TiGeSi2O8 (P3m1)

This crystal was derived from SnGeSi2O8 (P3m1; itself made from SiO2 by substitution) by replacing Sn by Ti.

VASP relaxed the cell in r2SCAN, with PBE PAW potentials (O, Si, Ti_sv, Ge_d), a 520 eV cutoff, Gaussian smearing of 0.02 eV. That geometry also served for the hybrid PBE0 (VASP). A copy was also relaxed with PBEsol (Quantum ESPRESSO) and the machine-learned potential MACE-MPA-0.

Computing times, on virtual CPUs of a shared Intel Xeon server
Method | k-points | One run
r2SCAN (VASP) | 5×5×3 | not given
PBEsol (Quantum ESPRESSO) | 5×5×3 | 4.5 min on 2 CPUs
SCAN (VASP) | 5×5×3 | not given
PBE0 (VASP) | 3×3×2 | not given
MACE-MPA-0 | n/a | under 1 s on 1 CPU
One run is the wall time to compute the 12-atom cell from scratch, at fixed geometry with those k-points, plus any analysis of its bands, orbitals and charges, which differs between methods.

A machine-learned potential finds that this structure, once disturbed, distorts and gains at least 49 meV per atom.

The crystal is trigonal, P3m1 (No. 156), with a = 5.418 Å, c = 9.208 Å. Its sites are O 3d (0.1680, 0.3359, 0.993), 3d (0.1666, 0.3333, 0.505), 1b (1/3, 2/3, 0.731), 1a (0, 0, 0.276); Si 1a (0, 0, 0.451), 1b (1/3, 2/3, 0.556); Ge 1b (1/3, 2/3, 0.916); Ti 1a (0, 0, 0.078). Ti has 4 O at 1.76 to 1.83 Å; Si has 4 O at 1.61 to 1.64 Å; Ge has 4 O at 1.70 to 1.71 Å.

Property | Method and value
Band gap (eV) | r2SCAN gives 4.91, PBE0 gives 6.97, PBEsol gives 4.49
Formation energy (eV/atom) | r2SCAN gives −2.700, PBEsol gives −2.539, MACE-MPA-0 gives −2.654
Volume per atom (Å³) | r2SCAN gives 19.51, PBEsol gives 19.53, MACE-MPA-0 gives 19.92

In r2SCAN the gap is indirect; the valence edge is mainly O p; the conduction edge is mainly Ti d.

At 0 K, MACE-MPA-0 finds it unstable, with imaginary vibration at the zone centre (down to 179i cm⁻¹).